Relaxed structures: Cd3Zn3S4Te2

In Cd3Zn3S4Te2, every Zn atom was replaced by Mg or Hg. Each began in the structure of Cd3Zn3S4Te2, and the atoms and the lattice relaxed within its symmetry.

Cd3Zn3S4Te2 (P3m1), relaxed in PBEsol (our DFT code):
{"group": "P3m1", "cell": {"a": 4.123, "c": 20.18}, "sites": [["Cd", "1a", 0, 0, 0.4867], ["Cd", "1a", 0, 0, 0.9972], ["Cd", "1b", "1/3", "2/3", 0.8298], ["S", "1b", "1/3", "2/3", 0.2995], ["S", "1b", "1/3", "2/3", 0.9545], ["S", "1c", "2/3", "1/3", 0.4445], ["S", "1c", "2/3", "1/3", 0.7882], ["Te", "1a", 0, 0, 0.1356], ["Te", "1a", 0, 0, 0.6251], ["Zn", "1b", "1/3", "2/3", 0.185], ["Zn", "1c", "2/3", "1/3", 0.3298], ["Zn", "1c", "2/3", "1/3", 0.6742]]}

Cd3Zn3S4Te2 (P3m1), relaxed in OFR2 (VASP):
{"group": "P3m1", "cell": {"a": 4.127, "c": 20.205}, "sites": [["Cd", "1a", 0, 0, 0.4868], ["Cd", "1a", 0, 0, 0.998], ["Cd", "1b", "1/3", "2/3", 0.8298], ["S", "1b", "1/3", "2/3", 0.2995], ["S", "1b", "1/3", "2/3", 0.9547], ["S", "1c", "2/3", "1/3", 0.444], ["S", "1c", "2/3", "1/3", 0.7877], ["Te", "1a", 0, 0, 0.1362], ["Te", "1a", 0, 0, 0.6251], ["Zn", "1b", "1/3", "2/3", 0.1852], ["Zn", "1c", "2/3", "1/3", 0.3294], ["Zn", "1c", "2/3", "1/3", 0.6737]]}

Cd3Mg3S4Te2 (P3m1), relaxed in PBEsol (our DFT code):
{"group": "P3m1", "cell": {"a": 4.225, "c": 20.76}, "sites": [["Cd", "1a", 0, 0, 0.4874], ["Cd", "1a", 0, 0, 0.9914], ["Cd", "1b", "1/3", "2/3", 0.8324], ["Mg", "1b", "1/3", "2/3", 0.1823], ["Mg", "1c", "2/3", "1/3", 0.3323], ["Mg", "1c", "2/3", "1/3", 0.6779], ["S", "1b", "1/3", "2/3", 0.2998], ["S", "1b", "1/3", "2/3", 0.9539], ["S", "1c", "2/3", "1/3", 0.4496], ["S", "1c", "2/3", "1/3", 0.7953], ["Te", "1a", 0, 0, 0.1259], ["Te", "1a", 0, 0, 0.6218]]}

Cd3Mg3S4Te2 (P3m1), relaxed in HSE06 (our DFT code):
{"group": "P3m1", "cell": {"a": 4.259, "c": 20.888}, "sites": [["Cd", "1a", 0, 0, 0.4874], ["Cd", "1a", 0, 0, 0.9923], ["Cd", "1b", "1/3", "2/3", 0.8321], ["Mg", "1b", "1/3", "2/3", 0.1826], ["Mg", "1c", "2/3", "1/3", 0.3321], ["Mg", "1c", "2/3", "1/3", 0.6773], ["S", "1b", "1/3", "2/3", 0.2994], ["S", "1b", "1/3", "2/3", 0.9539], ["S", "1c", "2/3", "1/3", 0.4488], ["S", "1c", "2/3", "1/3", 0.7941], ["Te", "1a", 0, 0, 0.1275], ["Te", "1a", 0, 0, 0.6224]]}

Cd3Hg3S4Te2 (P3m1), relaxed in OFR2 (VASP):
{"group": "P3m1", "cell": {"a": 4.295, "c": 21.171}, "sites": [["Cd", "1a", 0, 0, 0.489], ["Cd", "1a", 0, 0, 0.9876], ["Cd", "1b", "1/3", "2/3", 0.833], ["Hg", "1b", "1/3", "2/3", 0.1782], ["Hg", "1c", "2/3", "1/3", 0.3332], ["Hg", "1c", "2/3", "1/3", 0.6799], ["S", "1b", "1/3", "2/3", 0.2976], ["S", "1b", "1/3", "2/3", 0.9533], ["S", "1c", "2/3", "1/3", 0.4552], ["S", "1c", "2/3", "1/3", 0.7998], ["Te", "1a", 0, 0, 0.1208], ["Te", "1a", 0, 0, 0.6225]]}
